Relaxed structures: Zr2PdCu3In2

In Zr2PdCu3In2, one In atom in 8 was replaced by Zn, Ag or Sn. All runs used one cell of 32 atoms, in which the atoms and the lattice relaxed.

Zr2PdCu3In2 (P-4m2), relaxed in PBEsol:
{"group": "P-4m2", "cell": {"a": 4.526, "c": 6.39}, "sites": [["Cu", "1b", 0.5, 0.5, 0], ["Cu", "1c", 0.5, 0.5, 0.5], ["Cu", "1d", 0, 0, 0.5], ["In", "2g", 0, 0.5, 0.7453], ["Pd", "1a", 0, 0, 0], ["Zr", "2g", 0, 0.5, 0.2536]]}

Zr2PdCu3In2 (P-4m2), relaxed in HSE06:
{"group": "P-4m2", "cell": {"a": 4.57, "c": 6.446}, "sites": [["Cu", "1b", 0.5, 0.5, 0], ["Cu", "1c", 0.5, 0.5, 0.5], ["Cu", "1d", 0, 0, 0.5], ["In", "2g", 0, 0.5, 0.7454], ["Pd", "1a", 0, 0, 0], ["Zr", "2g", 0, 0.5, 0.252]]}

Zn substituting for In in Zr2PdCu3In2 (P-4m2), 1 in 8, relaxed in r2SCAN:
32
Lattice="0 9.0538 0 -9.0572 0 0 4.5286 4.5269 6.4415" pbc="T T T"
Cu -6.798 2.263 0.002
Cu -2.26 2.263 0.002
Pd 0 4.53 0.005
Pd 0 9.051 0.005
Zr -4.529 2.263 1.63
In -6.791 4.526 1.641
In -2.266 4.526 1.641
Zr -4.529 6.79 1.633
Zr 0 6.79 1.635
In -6.791 9.054 1.641
In -2.266 9.054 1.641
Zr 0 2.263 1.65
Cu -4.529 4.52 3.223
Cu -2.259 6.79 3.222
Cu 2.259 6.79 3.222
Cu -4.529 9.061 3.223
Cu 0 4.448 3.278
Cu 0 9.133 3.278
Cu -2.198 11.317 3.271
Cu 2.198 11.317 3.271
Zr -2.256 4.519 4.806
Zr 2.256 4.519 4.806
In -4.529 6.79 4.799
In 0 6.79 4.805
Zr -2.256 9.062 4.806
Zr 2.256 9.062 4.806
In -4.529 11.317 4.802
Zn 0 11.317 4.771
Pd 0 9.122 6.398
Cu -2.166 11.317 6.375
Cu 2.166 11.317 6.375
Pd 0 13.513 6.398

Zn substituting for In in Zr2PdCu3In2 (P-4m2), 1 in 8, relaxed in PBEsol:
32
Lattice="0 8.9919 0 -8.9961 0 0 4.4981 4.496 6.3969" pbc="T T T"
Cu -6.752 2.248 0.003
Cu -2.244 2.248 0.003
Pd 0 4.498 0.005
Pd 0 8.99 0.005
Zr -4.498 2.248 1.617
Zr 0 2.248 1.636
In -6.745 4.496 1.63
In -2.251 4.496 1.63
Zr -4.498 6.744 1.626
Zr 0 6.744 1.623
In -6.745 8.992 1.63
In -2.251 8.992 1.63
Cu -4.498 4.486 3.2
Cu -2.242 6.744 3.199
Cu 2.242 6.744 3.199
Cu -4.498 9.002 3.2
Cu -2.185 11.24 3.248
Cu 2.185 11.24 3.248
Cu 0 4.417 3.257
Cu 0 9.071 3.257
Zn 0 11.24 4.737
Zr -2.243 4.49 4.773
Zr 2.243 4.49 4.773
In -4.498 6.744 4.765
In 0 6.744 4.772
Zr -2.243 8.997 4.773
Zr 2.243 8.997 4.773
In -4.498 11.24 4.77
Cu -2.147 11.24 6.33
Cu 2.147 11.24 6.33
Pd 0 9.061 6.353
Pd 0 13.419 6.353

Zn substituting for In in Zr2PdCu3In2 (P-4m2), 1 in 8, relaxed in HSE06:
32
Lattice="0 9.0851 0 -9.0876 0 0 4.5438 4.5426 6.4499" pbc="T T T"
Cu -6.82 2.271 0
Cu -2.268 2.271 0
Pd 0 4.545 0.002
Pd 0 9.083 0.002
Zr -4.544 2.271 1.623
Zr 0 2.271 1.641
In -6.816 4.541 1.643
In -2.272 4.541 1.643
Zr -4.544 6.814 1.617
Zr 0 6.814 1.625
In -6.816 9.086 1.643
In -2.272 9.086 1.643
Cu -4.544 4.54 3.226
Cu -2.27 6.814 3.225
Cu 2.27 6.814 3.225
Cu -4.544 9.088 3.226
Cu 0 4.474 3.275
Cu 0 9.154 3.275
Cu -2.216 11.356 3.266
Cu 2.216 11.356 3.266
Zr -2.263 4.533 4.823
Zr 2.263 4.533 4.823
In -4.544 6.814 4.805
In 0 6.814 4.807
Zr -2.263 9.095 4.823
Zr 2.263 9.095 4.823
In -4.544 11.356 4.806
Zn 0 11.356 4.791
Pd 0 9.135 6.417
Cu -2.194 11.356 6.398
Cu 2.194 11.356 6.398
Pd 0 13.578 6.417

Ag substituting for In in Zr2PdCu3In2 (P-4m2), 1 in 8, relaxed in r2SCAN:
32
Lattice="0 9.0822 0 -9.074 0 0 4.537 4.5411 6.444" pbc="T T T"
Pd -4.537 0.021 0.018
Pd -4.537 4.52 0.018
Zr -4.537 2.271 1.645
In -6.809 4.541 1.646
In -2.265 4.541 1.646
Zr -4.537 6.812 1.617
Zr 0 6.812 1.624
In -6.809 9.082 1.646
In -2.265 9.082 1.646
Zr 0 2.271 1.653
Cu -4.537 4.547 3.23
Cu 0 4.523 3.232
Cu -2.268 6.812 3.222
Cu 2.268 6.812 3.222
Cu -4.537 9.076 3.23
Cu 0 9.1 3.232
Cu -2.253 11.353 3.237
Cu 2.253 11.353 3.237
Zr -2.25 4.526 4.811
Zr 2.25 4.526 4.811
In -4.537 6.812 4.797
In 0 6.812 4.794
Zr -2.25 9.097 4.811
Zr 2.25 9.097 4.811
In -4.537 11.353 4.802
Ag 0 11.353 4.76
Pd -4.537 4.545 6.439
Cu -2.269 6.812 6.443
Cu 2.269 6.812 6.443
Pd -4.537 9.078 6.439
Cu -2.222 11.353 6.415
Cu 2.222 11.353 6.415

Ag substituting for In in Zr2PdCu3In2 (P-4m2), 1 in 8, relaxed in PBEsol:
32
Lattice="0 9.019 0 -9.0097 0 0 4.5048 4.5095 6.3996" pbc="T T T"
Pd -4.505 0.018 0.016
Pd -4.505 4.491 0.016
Zr -4.505 2.255 1.634
Zr 0 2.255 1.641
In -6.761 4.51 1.635
In -2.249 4.51 1.635
Zr -4.505 6.764 1.606
Zr 0 6.764 1.613
In -6.761 9.019 1.635
In -2.249 9.019 1.635
Cu -4.505 4.516 3.208
Cu 0 4.49 3.211
Cu -2.252 6.764 3.2
Cu 2.252 6.764 3.2
Cu -4.505 9.013 3.208
Cu 0 9.038 3.211
Cu -2.237 11.274 3.214
Cu 2.237 11.274 3.214
Ag 0 11.274 4.728
Zr -2.234 4.494 4.778
Zr 2.234 4.494 4.778
In -4.505 6.764 4.765
In 0 6.764 4.761
Zr -2.234 9.034 4.778
Zr 2.234 9.034 4.778
In -4.505 11.274 4.769
Pd -4.505 4.513 6.395
Cu -2.251 6.764 6.398
Cu 2.251 6.764 6.398
Pd -4.505 9.015 6.395
Cu -2.204 11.274 6.37
Cu 2.204 11.274 6.37

Ag substituting for In in Zr2PdCu3In2 (P-4m2), 1 in 8, relaxed in HSE06:
32
Lattice="0 9.1139 0 -9.1052 0 0 4.5526 4.557 6.4501" pbc="T T T"
Pd -4.553 0.025 0.023
Pd -4.553 4.532 0.023
Zr -4.553 2.278 1.633
Zr 0 2.278 1.642
In -6.833 4.556 1.648
In -2.272 4.556 1.648
Zr -4.553 6.835 1.607
Zr 0 6.835 1.612
In -6.833 9.115 1.648
In -2.272 9.115 1.648
Cu 0 4.542 3.235
Cu -4.553 4.561 3.232
Cu -2.274 6.835 3.224
Cu 2.274 6.835 3.224
Cu -4.553 9.11 3.232
Cu 0 9.129 3.235
Cu -2.265 11.392 3.238
Cu 2.265 11.392 3.238
Zr -2.258 4.543 4.828
Zr 2.258 4.543 4.828
In -4.553 6.835 4.799
In 0 6.835 4.8
Zr -2.258 9.128 4.828
Zr 2.258 9.128 4.828
In -4.553 11.392 4.808
Ag 0 11.392 4.765
Pd -4.553 4.562 6.445
Cu -2.278 6.835 6.449
Cu 2.278 6.835 6.449
Pd -4.553 9.109 6.445
Cu -2.23 11.392 6.422
Cu 2.23 11.392 6.422

Sn substituting for In in Zr2PdCu3In2 (P-4m2), 1 in 8, relaxed in r2SCAN:
32
Lattice="0 9.1275 0 -9.1293 0 0 4.5647 4.5638 6.4208" pbc="T T T"
Cu -6.862 6.846 0.011
Cu -2.267 6.846 0.011
Zr -4.565 2.282 1.625
Zr 0 2.282 1.637
In -6.845 4.563 1.634
In -2.284 4.563 1.634
Zr -4.565 6.846 1.632
Zr 0 6.846 1.628
In -6.845 9.128 1.634
In -2.284 9.128 1.634
Cu -6.836 2.282 3.208
Cu -2.293 2.282 3.208
Cu -4.565 4.564 3.214
Cu 0 4.585 3.2
Cu -2.283 6.846 3.215
Cu 2.283 6.846 3.215
Cu -4.565 9.127 3.214
Cu 0 9.107 3.2
Zr -2.283 4.562 4.792
Zr 2.283 4.562 4.792
In -4.565 6.846 4.785
In 0 6.846 4.797
Zr -2.283 9.129 4.792
Zr 2.283 9.129 4.792
In -4.565 11.409 4.792
Sn 0 11.409 4.785
Pd -4.565 4.573 6.418
Cu -2.294 6.846 6.416
Cu 2.294 6.846 6.416
Pd -4.565 9.118 6.418
Pd 0 9.144 6.413
Pd 0 13.675 6.413

Sn substituting for In in Zr2PdCu3In2 (P-4m2), 1 in 8, relaxed in PBEsol:
32
Lattice="0 9.0643 0 -9.0668 0 0 4.5334 4.5321 6.3773" pbc="T T T"
Cu -6.814 6.798 0.011
Cu -2.252 6.798 0.011
Zr -4.533 2.266 1.613
Zr 0 2.266 1.627
In -6.798 4.531 1.623
In -2.269 4.531 1.623
Zr -4.533 6.798 1.621
Zr 0 6.798 1.617
In -6.798 9.065 1.623
In -2.269 9.065 1.623
Cu -6.788 2.266 3.186
Cu -2.278 2.266 3.186
Cu -4.533 4.532 3.192
Cu 0 4.554 3.178
Cu -2.267 6.798 3.192
Cu 2.267 6.798 3.192
Cu 0 9.043 3.178
Cu -4.533 9.065 3.192
Zr -2.268 4.53 4.76
Zr 2.268 4.53 4.76
In -4.533 6.798 4.751
In 0 6.798 4.764
Zr -2.268 9.066 4.76
Zr 2.268 9.066 4.76
In -4.533 11.33 4.759
Sn 0 11.33 4.752
Pd -4.533 4.541 6.375
Cu -2.279 6.798 6.373
Cu 2.279 6.798 6.373
Pd -4.533 9.055 6.375
Pd 0 9.081 6.37
Pd 0 13.58 6.37

Sn substituting for In in Zr2PdCu3In2 (P-4m2), 1 in 8, relaxed in HSE06:
32
Lattice="0 9.1524 0 -9.1555 0 0 4.5778 4.5762 6.4276" pbc="T T T"
Cu -6.881 6.864 0.011
Cu -2.275 6.864 0.011
Zr -4.578 2.288 1.616
Zr 0 2.288 1.629
In -6.864 4.576 1.635
In -2.291 4.576 1.635
Zr -4.578 6.864 1.623
Zr 0 6.864 1.62
In -6.864 9.153 1.635
In -2.291 9.153 1.635
Cu -6.857 2.288 3.212
Cu -2.299 2.288 3.212
Cu -4.578 4.577 3.217
Cu 0 4.596 3.204
Cu -2.29 6.864 3.218
Cu 2.29 6.864 3.218
Cu 0 9.133 3.204
Cu -4.578 9.152 3.217
Zr -2.29 4.574 4.808
Zr 2.29 4.574 4.808
In -4.578 6.864 4.791
In 0 6.864 4.802
Zr -2.29 9.154 4.808
Zr 2.29 9.154 4.808
In -4.578 11.44 4.797
Sn 0 11.44 4.791
Pd -4.578 4.585 6.426
Cu -2.301 6.864 6.423
Cu 2.301 6.864 6.423
Pd -4.578 9.144 6.426
Pd 0 9.173 6.416
Pd 0 13.708 6.416
